Cubic Cr3Sn from first principles

This crystal was derived from Cr3Si (Pm-3n) by replacing Si by Sn.

We optimised the atoms and lattice with plane-wave PBEsol in VASP, keeping the symmetry. For comparison we relaxed it with the machine-learned potential PET-OMAD-S.

Computing times, on virtual CPUs of a shared Intel Xeon server
Method | k-points | One run
PBEsol (VASP) | 8×8×8 | 79 s on 1 CPU
r2SCAN (VASP) | 8×8×8 | 91 s on 1 CPU
PET-OMAD-S | n/a | under 1 s on 1 CPU
One run is the wall time to compute the 8-atom cell from scratch, at fixed geometry with those k-points, plus any analysis of its bands, orbitals and charges, which differs between methods.

The properties listed below are for a state with no moment on Cr. The thermal expansion is from quasi-harmonic theory to first order, for the perfect crystal. Against 85 measured crystals, PBEsol's mean coefficient was typically 8% off in insulators and 12% in metals, mostly too low, and one time in ten a quarter off or more. The phonons were computed in supercells, with k-meshes of their own and a smearing of 0.3 eV. The learned potential's expansion is only a rough guide: typically 10% off PBEsol's, and at times a third or more. A metal's electrons add a small part, which the learned potential leaves out. The heat capacity is that of harmonic phonons and any free electrons at the static lattice, with the work of expansion. Against 97 measured crystals, PBEsol's heat capacity was typically 1.5% off, and one time in ten 5% or more.

data_Cr3Sn
_symmetry_space_group_name_H-M 'Pm-3n'
_symmetry_Int_Tables_number 223
_cell_length_a 4.731
_cell_length_b 4.731
_cell_length_c 4.731
_cell_angle_alpha 90
_cell_angle_beta 90
_cell_angle_gamma 90
loop_
_atom_site_label
_atom_site_fract_x
_atom_site_fract_y
_atom_site_fract_z
Sn1 0 0 0
Cr1 0 0.5 0.25

Formation energy (eV/atom): PBEsol gives 0.216
Volume per atom (Å³): PBEsol gives 13.24, PET-OMAD-S gives 13.22
Mean linear thermal expansion coefficient at 300 K (10⁻⁶/K): PBEsol gives 8.30, PET-OMAD-S gives 8.97
Heat capacity at constant pressure at 300 K (J/(K·mol of atoms)): PBEsol gives 23.6, PET-OMAD-S gives 22.9

It has no band gap in PBEsol, and the states at the Fermi level are mainly Cr d. r2SCAN in the program VASP disagrees on the formation energy, giving 0.494 eV/atom.

At 0 K, PBEsol finds no imaginary vibration at the zone centre. In PBEsol it is unstable against its elements.